Relaxed structures: ScPS4

One point defect at a time was put into a sheet of ScPS4: S vacancy (site 2 of 4); S vacancy (site 4 of 4). The perfect cell has 36 atoms. Its lattice was held, and the atoms relaxed.

A sheet of ScPS4, relaxed in HSE06:
36
Lattice="11.4676 6.4321 0 -7.243 6.4627 0 0 0 17.9303" pbc="T T F"
S -3.959 8.29 6.53
S 2.278 8.28 6.53
S 8.515 8.27 6.53
S -6.736 6.414 7.254
S -0.499 6.404 7.254
S 5.738 6.394 7.254
S 0.261 3.054 7.57
S -0.745 9.507 7.57
S 5.492 9.496 7.57
P 1.676 1.584 7.7
P 0.67 8.036 7.7
P 6.907 8.026 7.7
S -3.335 5.134 8.304
S 2.902 5.124 8.304
S 1.896 11.577 8.304
Sc -2.491 7.735 8.536
Sc 3.746 7.725 8.536
Sc 9.983 7.715 8.536
Sc -5.758 5.18 9.394
Sc 0.479 5.17 9.394
Sc 6.715 5.16 9.394
S 2.329 1.318 9.626
S 1.323 7.771 9.626
S 7.559 7.76 9.626
P -2.682 4.869 10.23
P 3.554 4.858 10.23
P 2.548 11.311 10.23
S -1.267 3.398 10.36
S 4.97 3.388 10.36
S 3.964 9.841 10.36
S -1.513 6.501 10.676
S 4.724 6.491 10.676
S 10.96 6.48 10.676
S -4.29 4.625 11.4
S 1.946 4.615 11.4
S 8.183 4.605 11.4

A sheet of ScPS4, relaxed in PBEsol:
36
Lattice="11.3242 6.3413 0 -7.1349 6.3404 0 0 0 17.9303" pbc="T T F"
S -3.861 8.157 6.529
S 2.292 8.157 6.529
S 8.445 8.158 6.529
S -6.663 6.287 7.249
S -0.51 6.288 7.249
S 5.643 6.288 7.249
S 0.236 3.059 7.541
S -0.746 9.4 7.541
S 5.407 9.4 7.541
P 1.656 1.578 7.697
P 0.674 7.919 7.697
P 6.827 7.919 7.697
S -3.27 5.026 8.291
S 2.883 5.026 8.291
S 1.901 11.367 8.291
Sc -2.435 7.615 8.553
Sc 3.718 7.615 8.553
Sc 9.871 7.616 8.553
Sc -5.682 5.066 9.377
Sc 0.471 5.066 9.377
Sc 6.625 5.067 9.377
S 2.288 1.315 9.639
S 1.306 7.656 9.639
S 7.459 7.656 9.639
P -2.638 4.762 10.233
P 3.515 4.763 10.233
P 2.533 11.103 10.233
S -1.218 3.281 10.389
S 4.935 3.282 10.389
S 3.953 9.622 10.389
S -1.453 6.394 10.681
S 4.7 6.394 10.681
S 10.853 6.394 10.681
S -4.256 4.524 11.401
S 1.897 4.524 11.401
S 8.05 4.525 11.401

A sheet of ScPS4, relaxed in r2SCAN:
36
Lattice="11.4702 6.4662 0 -7.2095 6.4343 0 0 0 17.9303" pbc="T T F"
S -3.925 8.271 6.522
S 2.302 8.282 6.522
S 8.528 8.293 6.522
S -6.704 6.393 7.245
S -0.478 6.404 7.245
S 5.749 6.414 7.245
S 0.259 3.075 7.547
S -0.724 9.52 7.547
S 5.502 9.531 7.547
P 1.673 1.598 7.692
P 0.69 8.043 7.692
P 6.917 8.053 7.692
S -3.302 5.106 8.305
S 2.925 5.116 8.305
S 1.942 11.561 8.305
Sc -2.46 7.733 8.54
Sc 3.767 7.743 8.54
Sc 9.993 7.754 8.54
Sc -5.732 5.147 9.391
Sc 0.494 5.157 9.391
Sc 6.721 5.168 9.391
S 2.319 1.339 9.626
S 1.336 7.784 9.626
S 7.563 7.795 9.626
P -2.656 4.847 10.238
P 3.57 4.858 10.238
P 2.587 11.303 10.238
S -1.242 3.37 10.383
S 4.985 3.38 10.383
S 4.002 9.825 10.383
S -1.488 6.486 10.685
S 4.738 6.497 10.685
S 10.965 6.507 10.685
S -4.267 4.608 11.409
S 1.959 4.618 11.409
S 8.186 4.629 11.409

A sheet of ScPS4, relaxed in r2SCAN+D3(BJ)-ATM:
36
Lattice="11.4098 6.4458 0 -7.1375 6.3535 0 0 0 17.9303" pbc="T T F"
S -3.868 8.183 6.512
S 2.315 8.214 6.512
S 8.497 8.245 6.512
S -6.644 6.314 7.241
S -0.462 6.345 7.241
S 5.721 6.376 7.241
S 0.248 3.077 7.522
S -0.707 9.461 7.522
S 5.475 9.492 7.522
P 1.659 1.6 7.681
P 0.704 7.984 7.681
P 6.887 8.015 7.681
S -3.249 5.031 8.312
S 2.933 5.062 8.312
S 1.978 11.446 8.312
Sc -2.418 7.667 8.545
Sc 3.764 7.698 8.545
Sc 9.946 7.729 8.545
Sc -5.674 5.071 9.385
Sc 0.508 5.102 9.385
Sc 6.691 5.132 9.385
S 2.294 1.353 9.619
S 1.339 7.737 9.619
S 7.522 7.768 9.619
P -2.614 4.785 10.25
P 3.568 4.815 10.25
P 2.613 11.2 10.25
S -1.203 3.307 10.408
S 4.98 3.338 10.408
S 4.025 9.722 10.408
S -1.448 6.424 10.689
S 4.734 6.455 10.689
S 10.916 6.485 10.689
S -4.225 4.555 11.418
S 1.958 4.586 11.418
S 8.14 4.616 11.418

A neutral S vacancy (site 2 of 4) in a sheet of ScPS4, 36-atom cell, relaxed in HSE06:
35
Lattice="11.4676 6.4321 0 -7.243 6.4627 0 0 0 17.9303" pbc="T T F"
S -4.004 8.217 6.395
S 8.524 8.285 6.489
S 2.153 8.603 6.771
S -6.774 6.42 7.236
S 5.798 6.379 7.229
S -0.406 6.486 7.24
S 0.273 3.067 7.549
S 5.433 9.473 7.52
P 1.668 1.577 7.629
P 6.903 8.062 7.643
P 0.628 8.115 7.963
S 2.877 5.161 8.166
S -0.921 9.482 8.169
S -3.34 4.977 8.253
S 9.115 5.208 8.31
Sc -2.562 7.465 8.345
Sc -1.481 1.341 8.533
Sc 3.735 7.608 8.557
Sc 5.694 11.581 9.345
Sc 0.592 5.163 9.418
Sc 6.774 5.384 9.442
S -4.847 7.771 9.535
S 7.555 7.897 9.592
S 1.383 7.665 9.809
P 3.67 4.624 10.068
P -2.682 4.854 10.209
P 2.557 11.349 10.222
S 3.939 9.854 10.328
S -1.242 3.419 10.386
S 4.728 6.405 10.638
S -1.594 6.548 10.59
S 10.993 6.503 10.656
S 2.014 4.52 11.307
S -4.308 4.633 11.362
S 8.192 4.681 11.415

A neutral S vacancy (site 2 of 4) in a sheet of ScPS4, 36-atom cell, relaxed in PBEsol:
35
Lattice="11.3242 6.3413 0 -7.1349 6.3404 0 0 0 17.9303" pbc="T T F"
S -3.928 8.082 6.393
S 8.465 8.126 6.488
S 2.16 8.52 6.77
S -6.721 6.296 7.241
S 5.706 6.251 7.246
S -0.381 6.353 7.225
S 5.366 9.367 7.454
P 1.636 1.566 7.637
S 0.24 3.073 7.555
P 6.831 7.938 7.639
P 0.643 7.989 7.967
S 2.849 5.078 8.116
S -0.93 9.34 8.201
S -3.256 4.828 8.251
S 8.963 5.147 8.308
Sc -2.516 7.318 8.341
Sc 3.718 7.522 8.535
Sc -1.467 1.34 8.581
Sc 5.639 11.365 9.313
Sc 0.587 5.06 9.41
Sc 6.634 5.284 9.482
S -4.773 7.617 9.552
S 7.44 7.819 9.612
S 1.399 7.536 9.821
P 3.673 4.581 10.01
P -2.628 4.757 10.232
P 2.528 11.138 10.213
S 3.924 9.632 10.303
S -1.185 3.315 10.457
S -1.518 6.457 10.579
S 4.651 6.382 10.656
S 10.885 6.398 10.664
S 2.034 4.36 11.262
S -4.269 4.575 11.377
S 8.065 4.581 11.431

A neutral S vacancy (site 2 of 4) in a sheet of ScPS4, 36-atom cell, relaxed in r2SCAN:
35
Lattice="11.4702 6.4662 0 -7.2095 6.4343 0 0 0 17.9303" pbc="T T F"
S -3.975 8.201 6.385
S 8.541 8.299 6.477
S 2.173 8.605 6.758
S -6.743 6.4 7.228
S 5.811 6.393 7.218
S -0.382 6.479 7.232
S 0.267 3.089 7.535
S 5.45 9.503 7.486
P 1.663 1.593 7.622
P 6.915 8.084 7.629
P 0.652 8.112 7.956
S 2.906 5.146 8.17
S -0.903 9.482 8.175
S -3.303 4.954 8.256
S 9.12 5.228 8.308
Sc -2.538 7.457 8.345
Sc -1.477 1.345 8.54
Sc 3.761 7.622 8.551
Sc 5.724 11.581 9.338
Sc 0.612 5.151 9.42
Sc 6.772 5.393 9.445
S -4.824 7.764 9.536
S 7.555 7.931 9.588
S 1.409 7.665 9.807
P 3.694 4.635 10.086
P -2.654 4.844 10.223
P 2.592 11.336 10.223
S 3.977 9.836 10.333
S -1.219 3.4 10.417
S -1.567 6.544 10.6
S 4.742 6.432 10.651
S 10.993 6.524 10.665
S 2.034 4.519 11.323
S -4.286 4.628 11.373
S 8.193 4.69 11.42

A neutral S vacancy (site 2 of 4) in a sheet of ScPS4, 36-atom cell, relaxed in r2SCAN+D3(BJ)-ATM:
35
Lattice="11.4098 6.4458 0 -7.1375 6.3535 0 0 0 17.9303" pbc="T T F"
S -3.924 8.12 6.377
S 8.516 8.245 6.47
S 2.193 8.529 6.741
S -6.687 6.324 7.226
S 5.787 6.348 7.214
S -0.36 6.411 7.226
S 0.25 3.093 7.521
S 5.429 9.462 7.451
P 1.644 1.598 7.614
P 6.887 8.042 7.615
P 0.673 8.045 7.942
S -0.879 9.416 8.148
S 2.915 5.083 8.184
S -3.247 4.884 8.265
S 9.082 5.2 8.313
Sc -2.5 7.394 8.347
Sc -1.466 1.342 8.554
Sc 3.766 7.572 8.551
Sc 5.724 11.486 9.328
Sc 0.626 5.101 9.423
Sc 6.741 5.362 9.446
S 2.357 1.34 9.531
S 7.508 7.908 9.582
S 1.423 7.615 9.797
P 3.693 4.582 10.105
P -2.613 4.795 10.239
P 2.618 11.226 10.229
S 4.005 9.728 10.345
S -1.185 3.35 10.451
S -1.526 6.5 10.602
S 4.729 6.385 10.662
S 10.941 6.495 10.672
S 2.033 4.475 11.338
S -4.245 4.592 11.385
S 8.148 4.656 11.424

A neutral S vacancy (site 4 of 4) in a sheet of ScPS4, 36-atom cell, relaxed in HSE06:
35
Lattice="11.4676 6.4321 0 -7.243 6.4627 0 0 0 17.9303" pbc="T T F"
S 3.24 1.839 6.418
S 8.487 8.268 6.547
S 2.258 8.185 6.659
S -6.812 6.429 7.205
S 5.749 6.367 7.332
S -0.557 6.33 7.365
S 0.235 3.071 7.474
P 1.634 1.583 7.589
S -0.748 9.445 7.62
S 5.441 9.446 7.606
P 6.9 8.024 7.745
P 0.629 7.956 7.805
S -3.474 5.178 8.094
S 3.079 4.981 8.341
S 9.128 5.123 8.325
Sc -2.61 7.666 8.444
Sc 9.972 7.76 8.54
Sc 3.766 7.653 8.632
Sc 0.688 5.016 9.28
Sc 6.741 5.117 9.449
Sc -5.747 5.199 9.359
S 2.278 1.375 9.526
S 1.262 7.587 9.728
S 7.578 7.793 9.666
P -2.682 5.364 10.025
P 2.562 11.327 10.245
S -1.295 3.811 10.284
P 3.646 4.722 10.314
S 3.967 9.853 10.385
S 5.046 3.25 10.47
S 10.944 6.526 10.664
S 4.762 6.394 10.76
S -4.243 4.946 11.3
S 1.985 4.506 11.41
S 0.968 11.053 11.432

A neutral S vacancy (site 4 of 4) in a sheet of ScPS4, 36-atom cell, relaxed in PBEsol:
35
Lattice="11.3242 6.3413 0 -7.1349 6.3404 0 0 0 17.9303" pbc="T T F"
S -3.888 8.152 6.412
S 8.421 8.188 6.564
S 2.268 8.063 6.668
S -6.746 6.302 7.21
S 5.66 6.265 7.327
S 0.231 3.085 7.389
S -0.586 6.217 7.372
P 1.616 1.576 7.565
S -0.745 9.344 7.604
S 5.346 9.351 7.583
P 6.82 7.929 7.749
P 0.631 7.836 7.813
S -3.421 5.079 8.07
S 3.071 4.864 8.338
S 9.026 5.058 8.312
Sc -2.557 7.573 8.476
Sc -1.449 1.362 8.572
Sc 3.738 7.536 8.656
Sc 0.686 4.911 9.259
Sc -5.676 5.093 9.349
Sc 6.649 5.028 9.432
S 2.222 1.388 9.531
S 1.252 7.455 9.747
S 7.469 7.69 9.686
P -2.624 5.232 10.006
P 2.547 11.122 10.245
S -1.248 3.636 10.269
P 3.607 4.615 10.33
S 3.959 9.639 10.41
S 5.013 3.131 10.504
S 10.834 6.442 10.676
S 4.734 6.29 10.775
S -4.184 4.835 11.294
S 1.929 4.418 11.416
S 0.943 10.837 11.427

A neutral S vacancy (site 4 of 4) in a sheet of ScPS4, 36-atom cell, relaxed in r2SCAN:
35
Lattice="11.4702 6.4662 0 -7.2095 6.4343 0 0 0 17.9303" pbc="T T F"
S 3.248 1.833 6.404
S 8.501 8.305 6.547
S 2.282 8.197 6.662
S -6.786 6.408 7.199
S -0.536 6.333 7.349
S 5.763 6.392 7.328
S 0.245 3.098 7.422
P 1.631 1.595 7.569
S -0.729 9.46 7.604
S 5.448 9.484 7.586
P 6.91 8.059 7.743
P 0.647 7.964 7.802
S -3.442 5.152 8.095
S 3.102 4.969 8.343
S 1.927 11.577 8.328
Sc -2.581 7.663 8.451
Sc -1.482 1.359 8.551
Sc 3.788 7.672 8.643
Sc 0.704 5.007 9.27
Sc 6.744 5.122 9.446
Sc -5.724 5.17 9.36
S 2.261 1.404 9.518
S 1.267 7.591 9.735
S 7.58 7.837 9.672
P -2.646 5.321 10.029
S -1.259 3.75 10.284
P 3.66 4.714 10.326
P 2.599 11.322 10.254
S 4.004 9.84 10.411
S 5.057 3.232 10.496
S 10.948 6.555 10.675
S 4.776 6.392 10.773
S -4.212 4.918 11.307
S 1.994 4.507 11.418
S 1.002 11.049 11.442

A neutral S vacancy (site 4 of 4) in a sheet of ScPS4, 36-atom cell, relaxed in r2SCAN+D3(BJ)-ATM:
35
Lattice="11.4098 6.4458 0 -7.1375 6.3535 0 0 0 17.9303" pbc="T T F"
S -3.899 8.173 6.393
S 8.47 8.266 6.546
S 2.299 8.13 6.658
S -6.727 6.327 7.198
S -0.52 6.276 7.339
S 5.737 6.356 7.327
S 0.242 3.102 7.377
P 1.617 1.596 7.55
S -0.709 9.402 7.581
S 5.417 9.446 7.566
P 6.879 8.025 7.739
P 0.662 7.905 7.793
S -3.393 5.085 8.101
S 1.964 11.464 8.339
S 3.11 4.913 8.35
Sc -2.537 7.602 8.46
Sc -1.464 1.369 8.562
Sc 3.785 7.626 8.655
Sc 0.713 4.951 9.261
Sc -5.667 5.1 9.361
Sc 6.715 5.084 9.44
S 2.23 1.424 9.507
S 1.268 7.539 9.731
S 7.536 7.812 9.67
P -2.595 5.253 10.031
S -1.221 3.668 10.294
P 3.656 4.664 10.335
P 2.625 11.221 10.268
S 4.029 9.741 10.443
S 5.048 3.176 10.513
S 10.896 6.537 10.683
S 4.77 6.341 10.781
S -4.157 4.871 11.314
S 1.988 4.468 11.424
S 1.027 10.952 11.452
